Relaxed structures: GaAlNAs

In GaAlNAs, a fraction x of the Al atoms was replaced by B. Every composition used one cell of 16 atoms with 4 of these sites, and the atoms and the lattice relaxed.

Ga2AlBN2As2 (Pm), relaxed in PBEsol (Quantum ESPRESSO):
{"group": "Pm", "cell": {"a": 5.675, "b": 3.362, "c": 6.114, "beta": 90.25}, "sites": [["Al", "1b", 0.4456, 0.5, 0.4954], ["As", "1a", 0.6188, 0, 0.7081], ["As", "1b", 0.6083, 0.5, 0.1445], ["B", "1a", 0.4479, 0, 0.0016], ["Ga", "1a", 0.0427, 0, 0.6693], ["Ga", "1b", 0.0467, 0.5, 0.1565], ["N", "1a", 0.1727, 0, 0.9975], ["N", "1b", 0.1174, 0.5, 0.4937]]}
